Relaxed structures: InSbTe3

Sheets with different numbers of (0001) layers were taken from layered InSbTe3, stacked as in the bulk. Each sheet stands free in vacuum, and its atoms and in-plane lattice relaxed.

A sheet of InSbTe3 (R3m), 3 layers, relaxed in PBE+D3(BJ) (GPAW):
15
Lattice="4.2516 0 0 -2.1258 3.682 0 0 0 39.5492" pbc="T T F"
Te 2.126 1.227 6.423
Sb 0 2.455 8.116
Te 0 0 10.083
In 2.126 1.227 12.002
Te 0 2.455 13.527
Te 0 0 16.222
Sb 2.126 1.227 17.923
Te 0 2.455 19.896
In 0 0 21.8
Te 2.126 1.227 23.331
Te 0 2.455 26.004
Sb 0 0 27.715
Te 2.126 1.227 29.67
In 0 2.455 31.621
Te 0 0 33.116
